Computed properties of YbRbSSe (R3m)

This crystal was modelled from YbTlSSe (R3m; itself made from TlYbS2 by substitution) by replacing Tl by Rb.

We optimised the atoms and lattice with plane-wave PBEsol in our DFT code, keeping the symmetry. We then ran PBEsol+D3(BJ) (VASP) on the result. For comparison we relaxed it with the machine-learned potential MACE-MPA-0 and r2SCAN (our DFT code).

Computing times, on virtual CPUs of a shared Intel Xeon (Granite Rapids) server
Method | k-points | One run
PBEsol (our DFT code) | 11×11×11 | 85 s on 2 CPUs
r2SCAN (our DFT code) | 11×11×11 | 78 s on 2 CPUs
MACE-MPA-0 | n/a | under 1 s on 1 CPU
One run is the wall time to compute the 4-atom cell from scratch, at fixed geometry with those k-points, plus any analysis of its bands, orbitals and charges, which differs between methods.

The density of states is a broadened average over interpolated bands, and can be 20% or more from the value at the Fermi level itself. The orbitals' densities at the program's own Fermi level add up to more than the PBEsol density of states. Two such values in three are over 10% too low, and some by half. The formation energy's elemental references include the S8 molecule. PBEsol+D3(BJ): The 4f electrons are frozen in the core as in Yb2+, so there are no 4f levels or moments. The k-mesh alone can make changes of about 3% in the density of states, so its trend here is hardly resolved. A review of the runs doubts the density of states from PBEsol (our DFT code) and r2SCAN (our DFT code), as the average over energy may be centred away from the program's own Fermi level.

The crystal is trigonal (R3m). Its primitive cell in extended XYZ format, in Å:
4
Lattice="-4.0475 0 0 2.0237 -3.5052 0 2.0237 1.1684 7.7332" pbc="T T T"
S 0 0 6.25
Se 0 -2.337 1.511
Yb 0 -2.337 7.634
Rb 2.024 -1.168 3.939

Property | Method and value
Formation energy (eV/atom) | PBEsol gives −1.550, MACE-MPA-0 gives −1.297
Volume per atom (Å³) | PBEsol gives 27.43, MACE-MPA-0 gives 31.22, r2SCAN gives 28.50
Bulk modulus (GPa) | MACE-MPA-0 gives 24
Density of states within 0.4 eV of E_F (states/eV per atom) | PBEsol gives 1.39, r2SCAN gives 1.35, PBEsol+D3(BJ) gives 0.80

It has no band gap in PBEsol. In VASP, PBEsol gives a formation energy of −1.315 eV/atom and a density of states within 0.4 eV of E_F of 0.80 states/eV per atom.

At 0 K, MACE-MPA-0 finds no imaginary vibration in a supercell of 16 atoms.